Relaxed structures: SrPd2ZnAl

Films of SrPd2ZnAl with (100) faces were cut to different thicknesses. Each has the bulk's composition, and bare surfaces. The in-plane lattice was held at the bulk's, and all atoms relaxed.

SrPd2ZnAl (I-4m2), relaxed in PBEsol:
{"group": "I-4m2", "cell": {"a": 4.168, "c": 11.219}, "sites": [["Al", "2d", 0, 0.5, 0.75], ["Pd", "4e", 0, 0, 0.3779], ["Sr", "2a", 0, 0, 0], ["Zn", "2c", 0, 0.5, 0.25]]}

SrPd2ZnAl (I-4m2), relaxed in r2SCAN+D3(BJ)-ATM:
{"group": "I-4m2", "cell": {"a": 4.191, "c": 11.225}, "sites": [["Al", "2d", 0, 0.5, 0.75], ["Pd", "4e", 0, 0, 0.3766], ["Sr", "2a", 0, 0, 0], ["Zn", "2c", 0, 0.5, 0.25]]}

The (100) surface of SrPd2ZnAl (I-4m2), 4.2 Å film, relaxed in r2SCAN:
10
Lattice="4.2172 0 0 0 11.2359 0 0 0 15.0857" pbc="T T F"
Pd 2.109 1.298 6.532
Zn 0 2.673 6.474
Sr 2.109 5.727 6.547
Pd 2.109 9.839 6.646
Al 0 8.552 6.779
Al 2.109 2.935 8.307
Pd 0 4.221 8.44
Sr 0 0.109 8.538
Pd 0 6.916 8.554
Zn 2.109 8.291 8.612

The (100) surface of SrPd2ZnAl (I-4m2), 4.2 Å film, relaxed in PBEsol:
10
Lattice="4.1685 0 0 0 11.2187 0 0 0 15.0857" pbc="T T F"
Zn 0 2.669 6.45
Pd 2.084 1.277 6.525
Sr 2.084 5.728 6.582
Pd 2.084 9.839 6.672
Al 0 8.534 6.793
Al 2.084 2.925 8.293
Pd 0 4.229 8.414
Sr 0 0.119 8.504
Pd 0 6.886 8.56
Zn 2.084 8.278 8.636

The (100) surface of SrPd2ZnAl (I-4m2), 4.2 Å film, relaxed in r2SCAN+D3(BJ)-ATM:
10
Lattice="4.1914 0 0 0 11.2256 0 0 0 15.0857" pbc="T T F"
Pd 2.096 1.298 6.532
Zn 0 2.682 6.485
Sr 2.096 5.711 6.549
Pd 2.096 9.835 6.627
Al 0 8.538 6.768
Al 2.096 2.926 8.318
Sr 0 0.098 8.537
Pd 0 4.222 8.459
Pd 0 6.911 8.554
Zn 2.096 8.295 8.601

The (100) surface of SrPd2ZnAl (I-4m2), 6.3 Å film, relaxed in r2SCAN:
15
Lattice="4.2172 0 0 0 11.2359 0 0 0 17.1715" pbc="T T F"
Pd 2.109 9.839 6.43
Sr 2.109 5.608 6.546
Pd 2.109 1.372 6.56
Zn 0 2.726 6.552
Al 0 8.526 6.627
Sr 0 0.023 8.586
Al 2.109 2.752 8.586
Pd 0 4.242 8.586
Pd 0 6.985 8.586
Zn 2.109 8.509 8.586
Al 0 8.526 10.544
Pd 2.109 1.372 10.611
Zn 0 2.726 10.62
Sr 2.109 5.608 10.625
Pd 2.109 9.839 10.742

The (100) surface of SrPd2ZnAl (I-4m2), 6.3 Å film, relaxed in PBEsol:
15
Lattice="4.1685 0 0 0 11.2187 0 0 0 17.1715" pbc="T T F"
Pd 2.084 9.844 6.447
Pd 2.084 1.345 6.578
Zn 0 2.717 6.566
Sr 2.084 5.606 6.581
Al 0 8.515 6.635
Sr 0 0.022 8.586
Al 2.084 2.749 8.586
Pd 0 4.247 8.586
Pd 0 6.963 8.586
Zn 2.084 8.496 8.586
Al 0 8.515 10.536
Pd 2.084 1.345 10.593
Zn 0 2.717 10.605
Sr 2.084 5.606 10.59
Pd 2.084 9.844 10.724

The (100) surface of SrPd2ZnAl (I-4m2), 6.3 Å film, relaxed in r2SCAN+D3(BJ)-ATM:
15
Lattice="4.1914 0 0 0 11.2256 0 0 0 17.1715" pbc="T T F"
Pd 2.096 9.835 6.432
Sr 2.096 5.6 6.543
Pd 2.096 1.366 6.563
Zn 0 2.73 6.555
Al 0 8.514 6.632
Sr 0 0.022 8.586
Al 2.096 2.749 8.586
Pd 0 4.243 8.586
Pd 0 6.973 8.586
Zn 2.096 8.503 8.586
Al 0 8.514 10.539
Pd 2.096 1.366 10.609
Zn 0 2.73 10.616
Sr 2.096 5.6 10.628
Pd 2.096 9.835 10.74

The (100) surface of SrPd2ZnAl (I-4m2), 8.3 Å film, relaxed in r2SCAN:
20
Lattice="4.2172 0 0 0 11.2359 0 0 0 19.2572" pbc="T T F"
Zn 0 2.67 6.498
Sr 2.109 5.63 6.475
Pd 2.109 9.834 6.477
Pd 2.109 1.335 6.615
Al 0 8.543 6.589
Pd 0 4.251 8.461
Pd 0 7.007 8.534
Sr 0 0.007 8.61
Al 2.109 2.799 8.582
Zn 2.109 8.486 8.618
Zn 0 2.868 10.639
Sr 2.109 5.624 10.647
Pd 2.109 1.389 10.724
Al 0 8.417 10.675
Pd 2.109 9.869 10.796
Pd 0 6.953 12.643
Al 2.109 2.925 12.668
Sr 0 0.012 12.782
Pd 0 4.216 12.78
Zn 2.109 8.288 12.76

The (100) surface of SrPd2ZnAl (I-4m2), 8.3 Å film, relaxed in PBEsol:
20
Lattice="4.1685 0 0 0 11.2187 0 0 0 19.2572" pbc="T T F"
Zn 0 2.655 6.532
Sr 2.084 5.635 6.529
Pd 2.084 9.84 6.497
Pd 2.084 1.305 6.628
Al 0 8.536 6.616
Pd 0 4.262 8.471
Pd 0 6.983 8.549
Sr 0 0.002 8.615
Al 2.084 2.789 8.583
Zn 2.084 8.478 8.629
Zn 0 2.868 10.628
Sr 2.084 5.611 10.642
Pd 2.084 1.373 10.708
Al 0 8.398 10.674
Pd 2.084 9.871 10.787
Al 2.084 2.927 12.642
Pd 0 6.915 12.629
Sr 0 0.025 12.728
Zn 2.084 8.264 12.725
Pd 0 4.231 12.76

The (100) surface of SrPd2ZnAl (I-4m2), 8.3 Å film, relaxed in r2SCAN+D3(BJ)-ATM:
20
Lattice="4.1914 0 0 0 11.2256 0 0 0 19.2572" pbc="T T F"
Zn 0 2.674 6.508
Sr 2.096 5.623 6.476
Pd 2.096 9.831 6.484
Pd 2.096 1.329 6.62
Al 0 8.53 6.599
Pd 0 4.253 8.468
Pd 0 6.995 8.541
Sr 0 0.005 8.614
Al 2.096 2.796 8.585
Zn 2.096 8.479 8.622
Zn 0 2.866 10.636
Sr 2.096 5.618 10.643
Pd 2.096 1.382 10.716
Al 0 8.409 10.672
Pd 2.096 9.866 10.789
Pd 0 6.941 12.637
Al 2.096 2.917 12.659
Zn 2.096 8.287 12.749
Sr 0 0.01 12.781
Pd 0 4.218 12.774
